Co8AsP3 (Pm)

This crystal was modelled from Co2P (Pnma) by replacing 25% of the P by As in an ordered pattern.

VASP relaxed the cell in PBEsol, with PBE PAW potentials (P, Co, As), a 450 eV cutoff, Gaussian smearing of 0.1 eV. A copy was also relaxed with the machine-learned potential PET-OMat-S.

Computing times, on virtual CPUs of a shared server
Method | k-points | One run
PBEsol (VASP) | 6×9×5 | 4.3 min on 8 CPUs
PET-OMat-S | n/a | under 1 s on 1 CPU
One run is the wall time to compute the 12-atom cell from scratch, at fixed geometry with those k-points, plus any analysis of its bands, orbitals and charges, which differs between methods.

The density of states is a broadened average over interpolated bands, and can be 20% or more from the value at the Fermi level itself. The orbitals' densities at the program's own Fermi level add up to more than the PBEsol density of states. Two such values in three are over 10% too low, and some by half. The formation energy's elemental references include orthorhombic P. The spins were started parallel, and another order may lie lower.

The crystal is monoclinic (Pm). Its primitive cell in extended XYZ format, in Å:
12
Lattice="0.0112 0 -5.4556 0 3.4956 0 6.6277 0 -0.0131" pbc="T T T"
As 4.136 0.874 -4.123
P 2.51 2.622 -1.351
P 5.826 0.874 -1.376
P 0.794 2.622 -4.08
Co 4.5 2.622 -0.285
Co 2.134 0.874 -5.32
Co 5.553 2.622 -2.872
Co 1.117 0.874 -2.534
Co 3.725 0.874 -1.896
Co 2.818 2.622 -3.496
Co 6.275 0.874 -4.691
Co 0.446 2.622 -0.791

Property | PBEsol | PET-OMat-S
Formation energy (eV/atom) | −0.523 | −0.430
Spin moment per atom (μB) | 0.06 | n/a
Volume per atom (Å³) | 10.53 | 11.07
Bulk modulus (GPa) | n/a | 190
Density of states within 0.4 eV of E_F (states/eV per atom) | 0.94 | n/a

It has no band gap in PBEsol, and the states at the Fermi level are mainly Co d. In Quantum ESPRESSO, PBEsol gives a formation energy of −0.474 eV/atom.

At 0 K, PET-OMat-S finds no imaginary vibration in a supercell of 24 atoms. Its PBEsol energy of mixing from Co2P and Co2As in the Pnma structure is +6 meV/atom.